LaGa3Al2 (P-3m1)

This crystal was derived from YGa3Al2 (P-3m1) by replacing Y by La.

We optimised the atoms and lattice with plane-wave r2SCAN in our DFT code, keeping the symmetry. For comparison we relaxed it with PBEsol (our DFT code).

Computing times, on virtual CPUs of a shared AMD EPYC server
Method | k-points | One run
r2SCAN (our DFT code) | 9×9×6 | 38 s on 1 CPU
PBEsol (our DFT code) | 9×9×6 | 29 s on 1 CPU
MS2 (GPAW) | 9×9×6 | not given
r2SCAN-L (VASP) | 9×9×6 | not given
HSE06 (our DFT code) | 7×7×5 | 52 s on 2 CPUs
One run is the wall time to compute the 6-atom cell from scratch, at fixed geometry with those k-points, plus any analysis of its bands, orbitals and charges, which differs between methods.

The plasma energy is the unscreened one, from the bands' slopes on the Fermi surface, which was sampled on a fine grid of its own, and not on the k-mesh. It is not the plasmon's energy, which is shifted by transitions between bands. Among metals that have been measured, Drude fits to optical data mostly come within 10% of such values for simple and noble metals. They are up to about 40% lower for transition metals and their compounds, and lower still for strongly correlated ones. The mean over directions is a root mean square, and can be far from the value in any one direction: here the values in the basal plane and along c differ by a factor of up to 1.9. The resistivity is only the part that phonons cause in a perfect, ordered crystal, by the Boltzmann equation with harmonic phonons and no thermal expansion. In tests, half of 74 compounds measured 1.1 to 2 times r2SCAN's value, or 1.2 to 2.1 times PBEsol's, in part from their defects. A quarter measured more, carbides often several times as much, and a few about a third less than was computed. The mean over directions is the inverse of the mean conductivity, and is near a polycrystal's value.

Property | Method and value
Formation energy (eV/atom) | r2SCAN gives −0.383, PBEsol gives −0.391
Volume per atom (Å³) | r2SCAN gives 20.04, PBEsol gives 19.59
Resistivity from phonons at 300 K (mean over directions), in μΩ cm | r2SCAN gives 17.5, PBEsol gives 17.1
Drude plasma energy (mean over directions), in eV | r2SCAN gives 5.25, PBEsol gives 4.81

It has no band gap in r2SCAN. It has none in HSE06 either. In GPAW, PBEsol gives a Drude plasma energy (mean over directions) of 4.64 eV (while in our DFT code it gives 4.81 eV).

At 0 K, r2SCAN finds no imaginary vibration in a supercell of 108 atoms.

data_LaGa3Al2
_symmetry_space_group_name_H-M 'P-3m1'
_symmetry_Int_Tables_number 164
_cell_length_a 4.543
_cell_length_b 4.543
_cell_length_c 6.728
_cell_angle_alpha 90
_cell_angle_beta 90
_cell_angle_gamma 120
loop_
_atom_site_label
_atom_site_fract_x
_atom_site_fract_y
_atom_site_fract_z
Al1 0.6667 0.3333 0.3259
Ga1 0 0 0.5
Ga2 0.3333 0.6667 0.271
La1 0 0 0